Crystal record: NaSrNiO3 (Cmce)

The starting structure is that of KBaFeO3 (Cmce), with Fe replaced by Ni, Ba replaced by Sr, and K replaced by Na.

Method
VASP relaxed the atoms and the lattice in PBE+U, with PBE PAW potentials (O, Na_pv, Ni_pv, Sr_sv), a 520 eV cutoff, Gaussian smearing of 0.05 eV, U = 6.2 eV on Ni d and 5×5×2 k-points along the computed cell's own vectors. r2SCAN was run once at that geometry, with no U, from the same starting spins. The spins are collinear and spin–orbit coupling is left out, so no moment has an orbital part. An atom's moment is the part within a sphere round it, so the atoms' moments needn't add up to the cell's. In a test, such moments on V to Ni lay typically 0.2 to 0.4 μB from measured ordered moments. In a test, a search of spin orders like the one below ended with antiparallel spins for three in four known antiferromagnets, and with parallel ones for seven in eight ferromagnets.

Computing times, on virtual CPUs of a shared Intel Xeon server
Method | k-points | Work | Runs | Total CPU time
PBE+U (VASP) | 5×5×2 | 1 cell of 24 atoms, relaxed | 14 | 10 h
r2SCAN (VASP) | 5×5×2 | 1 cell of 24 atoms, fixed geometry | 1 | 86 min
A total includes any relaxation, mostly from another method's geometry, and further runs for band edges, spin states, other properties or references, whose cells and meshes can differ.

The PBE+U formation energy is against the pure elements, each relaxed by the same method but with no U on Ni. It includes the fitted corrections of Wang et al. (2021) that the Materials Project uses: −0.687 eV for each O and −2.541 eV for each Ni. In a test on known compounds, such values lay typically 0.05 eV per atom from measured enthalpies, and over 0.18 in one case of ten. It doesn't show whether the crystal is stable against other compounds.

Results
Net spin moment of the 24-atom cell: PBE+U gives 0.00 μB, r2SCAN gives 0.00 μB
Formation energy: PBE+U gives −1.855 eV/atom
Volume: PBE+U gives 15.01 Å³ per atom

In PBE+U the state given has antiparallel spins that cancel, and a gap at the computed k-points. Its spins started with sizes of 3 μB on Ni. The crystal was first relaxed from a start with parallel spins, and two other patterns of signs were then tried at that geometry. The lower lay 128 meV per atom of Ni below the first state, so it was relaxed in its turn and is the one given. The first had parallel spins, with a net moment of 12.00 μB for this cell. An order that wasn't tried may lie lower. The relaxation kept the symmetry of the atoms and their starting spins. Any distortions of under 0.02 Å were then averaged out.

Structure
The crystal is orthorhombic (Cmce). Its 24-atom cell in extended XYZ format, in Å:
24
Lattice="2.7898 -5.4543 0 2.7898 5.4543 0 0 0 11.8361" pbc="T T T"
O 1.395 -2.22 2.959
O 1.395 2.22 8.877
O 4.185 2.22 8.877
O 4.185 -2.22 2.959
O 2.79 -4.63 4.346
O 2.79 4.63 7.49
O 2.79 -0.824 10.264
O 2.79 3.712 0.429
O 2.79 -1.742 5.489
O 2.79 1.742 6.347
O 2.79 -3.712 11.407
O 2.79 0.824 1.572
Na 2.79 -5.018 1.674
Na 2.79 5.018 10.162
Na 2.79 -0.436 7.592
Na 2.79 0.436 4.244
Ni 2.79 -2.609 9.924
Ni 2.79 2.845 7.83
Ni 2.79 2.609 1.912
Ni 2.79 -2.845 4.006
Sr 2.79 3.925 4.975
Sr 2.79 1.529 10.893
Sr 2.79 -1.529 0.943
Sr 2.79 -3.925 6.861

Spin moments in μB, in the same order of atoms:
PBE+U: 0.00 0.00 0.00 0.00 0.21 −0.21 0.21 −0.21 0.21 −0.21 0.21 −0.21 0.00 0.00 0.00 0.00 1.98 −1.98 −1.98 1.98 0.01 0.01 −0.01 −0.01
r2SCAN: 0.00 0.00 0.00 0.00 0.25 −0.25 0.25 −0.23 0.23 −0.23 0.23 −0.25 0.00 0.00 0.00 0.00 1.76 −1.76 −1.76 1.76 0.01 0.01 −0.01 −0.01